Relaxed structures: Cu2ZnSnSeTe3

Films of Cu2ZnSnSeTe3 with (010) faces were cut to different thicknesses. Each has the bulk's composition, and bare surfaces. Indices refer to the conventional cell of the ordered crystal (Cm). On the tetragonal axes of the simpler crystal in which Se and Te aren't told apart, (010) is of the type {110}. The in-plane lattice was held at the bulk's, and all atoms relaxed.

Cu2ZnSnSeTe3 (Cm), relaxed in r2SCAN:
{"group": "Cm", "cell": {"a": 8.49, "b": 8.53, "c": 7.352, "beta": 125.15}, "sites": [["Cu", "4b", 0.0004, 0.2372, 0.9995], ["Se", "2a", 0.3795, 0.5, 0.7779], ["Sn", "2a", 0.4971, 0.5, 0.5163], ["Te", "2a", 0.4014, 0, 0.7867], ["Te", "4b", 0.3699, 0.2385, 0.2378], ["Zn", "2a", 0.021, 0.5, 0.5208]]}

Cu2ZnSnSeTe3 (Cm), relaxed in PBEsol:
{"group": "Cm", "cell": {"a": 8.441, "b": 8.466, "c": 7.285, "beta": 125.27}, "sites": [["Cu", "4b", 0.0006, 0.237, 0.9993], ["Se", "2a", 0.3795, 0.5, 0.7818], ["Sn", "2a", 0.4966, 0.5, 0.5163], ["Te", "2a", 0.4039, 0, 0.7894], ["Te", "4b", 0.3686, 0.2368, 0.2344], ["Zn", "2a", 0.0213, 0.5, 0.5214]]}

Cu2ZnSnSeTe3 (Cm), relaxed in r2SCAN+D3(BJ)-ATM:
{"group": "Cm", "cell": {"a": 8.449, "b": 8.489, "c": 7.317, "beta": 125.14}, "sites": [["Cu", "4b", 0.0005, 0.2371, 0.9994], ["Se", "2a", 0.3793, 0.5, 0.7781], ["Sn", "2a", 0.497, 0.5, 0.5163], ["Te", "2a", 0.4016, 0, 0.7869], ["Te", "4b", 0.37, 0.2383, 0.2377], ["Zn", "2a", 0.0209, 0.5, 0.5209]]}

The (010) surface of Cu2ZnSnSeTe3 (Cm), 4.2 Å film, relaxed in r2SCAN:
8
Lattice="7.3671 -0.0179 0 -2.444 6.9345 0 0 0 17.0131" pbc="T T F"
Te -0.8 2.466 6.4
Cu 1.477 1.961 7.306
Sn 4.873 1.613 8.507
Se 3 3.399 8.507
Zn 0.058 3.943 8.507
Te 0.198 6.673 8.507
Cu 1.477 1.961 9.707
Te -0.8 2.466 10.613

The (010) surface of Cu2ZnSnSeTe3 (Cm), 4.2 Å film, relaxed in PBEsol:
8
Lattice="7.3014 0 0 -2.4055 6.876 0 0 0 17.0131" pbc="T T F"
Te -0.775 2.458 6.403
Cu 1.477 1.918 7.305
Sn 4.843 1.62 8.507
Se 2.947 3.39 8.507
Zn 0.066 3.913 8.507
Te 0.196 6.642 8.507
Cu 1.477 1.918 9.708
Te -0.775 2.458 10.61

The (010) surface of Cu2ZnSnSeTe3 (Cm), 8.5 Å film, relaxed in r2SCAN:
16
Lattice="7.3671 -0.0179 0 -2.444 6.9345 0 0 0 21.2462" pbc="T T F"
Te -0.054 1.618 7.079
Sn 3.874 0.554 7.681
Se 3.672 3.3 8.243
Te -1.285 6.587 8.697
Zn 5.882 2.733 9.001
Cu 1.794 2.106 9.126
Cu 2.811 4.173 10.335
Te 2.617 6.85 10.359
Cu 0.349 0.715 10.911
Te 0.156 3.391 10.888
Cu 4.256 5.564 12.12
Zn 0.977 6.209 12.245
Te 3.62 3.111 12.55
Se -1.234 6.777 13.003
Sn -1.032 4.031 13.565
Te 2.408 5.077 14.167

The (010) surface of Cu2ZnSnSeTe3 (Cm), 8.5 Å film, relaxed in PBEsol:
16
Lattice="7.3014 0 0 -2.4055 6.876 0 0 0 21.2462" pbc="T T F"
Te -0.05 1.521 7.157
Sn 3.841 0.575 7.719
Se 3.629 3.33 8.23
Te -1.218 6.479 8.821
Zn 5.803 2.674 9.044
Cu 1.771 2.104 9.095
Cu 2.795 4.194 10.303
Te 5.041 0.003 10.394
Cu 0.347 0.756 10.943
Te 0.188 3.44 10.852
Cu 4.219 5.542 12.151
Zn 0.95 6.112 12.202
Te 3.635 3.041 12.425
Se -1.224 6.768 13.017
Sn -1.013 4.013 13.527
Te 2.398 4.959 14.089

The (010) surface of Cu2ZnSnSeTe3 (Cm), 12.7 Å film, relaxed in r2SCAN:
24
Lattice="7.3671 -0.0179 0 -2.444 6.9345 0 0 0 25.4793" pbc="T T F"
Te -0.084 1.346 7.004
Sn 3.816 0.147 7.88
Se 3.714 3.025 8.369
Te -1.392 6.274 8.657
Cu 1.769 1.812 8.836
Zn 5.787 1.994 9.092
Cu 2.725 3.884 10.376
Te 0.144 3.442 10.452
Te 2.596 6.585 10.578
Cu 0.118 0.726 10.7
Zn 3.701 0.531 12.74
Te 3.545 3.208 12.74
Sn -1.234 4.279 12.74
Se -1.218 6.918 12.74
Cu 0.118 0.726 14.779
Te 2.596 6.585 14.902
Te 0.144 3.442 15.027
Cu 2.725 3.884 15.103
Zn 5.787 1.994 16.387
Cu 1.769 1.812 16.644
Te -1.392 6.274 16.822
Se 3.714 3.025 17.11
Sn 3.816 0.147 17.6
Te -0.084 1.346 18.475

The (010) surface of Cu2ZnSnSeTe3 (Cm), 12.7 Å film, relaxed in PBEsol:
24
Lattice="7.3014 0 0 -2.4055 6.876 0 0 0 25.4793" pbc="T T F"
Te -0.091 1.293 7.083
Sn 3.795 0.156 7.911
Se 3.68 3.013 8.4
Te -1.337 6.178 8.75
Cu 1.744 1.798 8.9
Zn 5.727 1.969 9.156
Te 0.145 3.477 10.425
Cu 2.707 3.846 10.401
Te 2.614 6.518 10.606
Cu 0.117 0.75 10.717
Se 1.203 0.064 12.74
Zn 3.675 0.535 12.74
Te 3.51 3.193 12.74
Sn -1.212 4.29 12.74
Cu 0.117 0.75 14.763
Te 2.614 6.518 14.873
Te 0.145 3.477 15.054
Cu 2.707 3.846 15.078
Zn 5.727 1.969 16.323
Cu 1.744 1.798 16.579
Te -1.337 6.178 16.73
Se 3.68 3.013 17.08
Sn 3.795 0.156 17.569
Te -0.091 1.293 18.396

The (010) surface of Cu2ZnSnSeTe3 (Cm), 12.7 Å film, relaxed in r2SCAN+D3(BJ)-ATM:
24
Lattice="7.3317 -0.0183 0 -2.4327 6.9007 0 0 0 25.4793" pbc="T T F"
Te -0.083 1.328 7.029
Sn 3.797 0.133 7.889
Se 3.695 3.012 8.375
Te -1.385 6.223 8.686
Cu 1.761 1.795 8.871
Zn 5.756 1.985 9.113
Cu 2.718 3.868 10.383
Te 0.144 3.441 10.46
Te 2.583 6.553 10.591
Cu 0.115 0.737 10.713
Se 1.22 -0.001 12.74
Zn 3.683 0.531 12.74
Te 3.525 3.194 12.74
Sn -1.231 4.27 12.74
Cu 0.115 0.737 14.766
Te 2.583 6.553 14.889
Te 0.144 3.441 15.02
Cu 2.718 3.868 15.097
Zn 5.756 1.985 16.366
Cu 1.761 1.795 16.608
Te -1.385 6.223 16.794
Se 3.695 3.012 17.105
Sn 3.797 0.133 17.59
Te -0.083 1.328 18.45
